Relaxed structures: LaOsGe3

In LaOsGe3, every La atom was replaced by Y or Sm. Each began in the structure of LaOsGe3, and the atoms and the lattice relaxed within its symmetry.

LaOsGe3 (I4mm), relaxed in PBEsol (our DFT code):
{"group": "I4mm", "cell": {"a": 4.414, "c": 10.114}, "sites": [["Ge", "2a", 0, 0, 0.4258], ["Ge", "4b", 0, 0.5, 0.2619], ["La", "2a", 0, 0, 0.0009], ["Os", "2a", 0, 0, 0.6596]]}

LaOsGe3 (I4mm), relaxed in vdW-DF3-opt1 (Quantum ESPRESSO):
{"group": "I4mm", "cell": {"a": 4.436, "c": 10.12}, "sites": [["Ge", "2a", 0, 0, 0.4257], ["Ge", "4b", 0, 0.5, 0.2618], ["La", "2a", 0, 0, 0.0012], ["Os", "2a", 0, 0, 0.6597]]}

LaOsGe3 (I4mm), relaxed in optB88-vdW+U (VASP):
{"group": "I4mm", "cell": {"a": 4.499, "c": 10.266}, "sites": [["Ge", "2a", 0, 0, 0.4275], ["Ge", "4b", 0, 0.5, 0.2608], ["La", "2a", 0, 0, 0.0012], ["Os", "2a", 0, 0, 0.6599]]}

LaOsGe3 (I4mm), relaxed in rev-vdW-DF2 (CP2K):
{"group": "I4mm", "cell": {"a": 4.501, "c": 10.283}, "sites": [["Ge", "2a", 0, 0, 0.4293], ["Ge", "4b", 0, 0.5, 0.2597], ["La", "2a", 0, 0, 0.0007], ["Os", "2a", 0, 0, 0.6609]]}

YOsGe3 (I4mm), relaxed in vdW-DF3-opt1 (Quantum ESPRESSO):
{"group": "I4mm", "cell": {"a": 4.354, "c": 10.018}, "sites": [["Ge", "2a", 0, 0, 0.4249], ["Ge", "4b", 0, 0.5, 0.2633], ["Os", "2a", 0, 0, 0.658], ["Y", "2a", 0, 0, 0.0006]]}

YOsGe3 (I4mm), relaxed in optB88-vdW+U (VASP):
{"group": "I4mm", "cell": {"a": 4.418, "c": 10.163}, "sites": [["Ge", "2a", 0, 0, 0.4267], ["Ge", "4b", 0, 0.5, 0.2622], ["Os", "2a", 0, 0, 0.6584], ["Y", "2a", 0, 0, 0.0008]]}

YOsGe3 (I4mm), relaxed in rev-vdW-DF2 (CP2K):
{"group": "I4mm", "cell": {"a": 4.414, "c": 10.158}, "sites": [["Ge", "2a", 0, 0, 0.4277], ["Ge", "4b", 0, 0.5, 0.2614], ["Os", "2a", 0, 0, 0.6589], ["Y", "2a", 0, 0, 0.0008]]}

SmOsGe3 (I4mm), spin-polarized, relaxed in r2SCAN (VASP):
{"group": "I4mm", "cell": {"a": 4.427, "c": 10.103}, "sites": [["Ge", "2a", 0, 0, 0.4266], ["Ge", "4b", 0, 0.5, 0.2613], ["Os", "2a", 0, 0, 0.6597], ["Sm", "2a", 0, 0, 0.0014]]}

SmOsGe3 (I4mm), held on the lattice of LaOsGe3, spin-polarized, relaxed in PBEsol (our DFT code):
{"group": "I4mm", "cell": {"a": 4.414, "c": 10.114}, "sites": [["Ge", "2a", 0, 0, 0.4262], ["Ge", "4b", 0, 0.5, 0.2616], ["Os", "2a", 0, 0, 0.6594], ["Sm", "2a", 0, 0, 0.0013]]}

SmOsGe3 (I4mm), held on the lattice of LaOsGe3, spin-polarized, relaxed in optB88-vdW+U (VASP):
{"group": "I4mm", "cell": {"a": 4.499, "c": 10.271}, "sites": [["Ge", "2a", 0, 0, 0.4272], ["Ge", "4b", 0, 0.5, 0.26], ["Os", "2a", 0, 0, 0.6587], ["Sm", "2a", 0, 0, 0.0044]]}

SmOsGe3 (I4mm), held on the lattice of LaOsGe3, spin-polarized, relaxed in r2SCAN (VASP):
{"group": "I4mm", "cell": {"a": 4.451, "c": 10.173}, "sites": [["Ge", "2a", 0, 0, 0.428], ["Ge", "4b", 0, 0.5, 0.2607], ["Os", "2a", 0, 0, 0.6602], ["Sm", "2a", 0, 0, 0.0008]]}
